In3SbBi2 (Pmm2)

The starting structure is that of InBi (P4/nmm), with 1/3 of the Bi replaced by Sb in one ordered arrangement.

How was it computed?
The geometry is from PBEsol (VASP, 450 eV cutoff) under symmetry constraints. Single-point runs followed with LAK (VASP).

Computing times, on virtual CPUs of a shared server
Method | k-points | One run
PBEsol (VASP) | 7×2×7 | 3.6 min on 4 CPUs
LAK (VASP) | 7×2×7 | 8.2 min on 6 CPUs
One run is the wall time to compute the 12-atom cell from scratch, at fixed geometry with those k-points, plus any analysis of its bands, orbitals and charges, which differs between methods.

The density of states is a broadened average over interpolated bands, and can be 20% or more from the value at the Fermi level itself.

What does the calculation predict?
Formation energy (eV/atom): PBEsol gives −0.008
Volume per atom (Å³): PBEsol gives 28.73
Density of states within 0.4 eV of E_F (states/eV per atom): PBEsol gives 0.29, LAK gives 0.22

It has no band gap in PBEsol. With 9×3×9 k-points in place of 7×2×7, PBEsol gives a density of states within 0.4 eV of E_F of 0.33 states/eV per atom. The machine-learned potential PET-MAD-S 1.6 has no result, as it relaxes the parent to another structure.

Where are the atoms?
The crystal is orthorhombic (Pmm2). Its primitive cell in POSCAR format:
In3SbBi2
1.0
4.8068 0 0
0 14.7059 0
0 0 4.8766
In Sb Bi
6 2 4
Direct
0.5 0 0.0065
0 0.8318 0.9908
0.5 0.3342 0.0003
0 0.1682 0.9908
0.5 0.6658 0.0003
0 0.5 0.9924
0 0.3345 0.623
0 0.6655 0.623
0.5 0.8314 0.3908
0 0 0.6034
0.5 0.1686 0.3908
0.5 0.5 0.388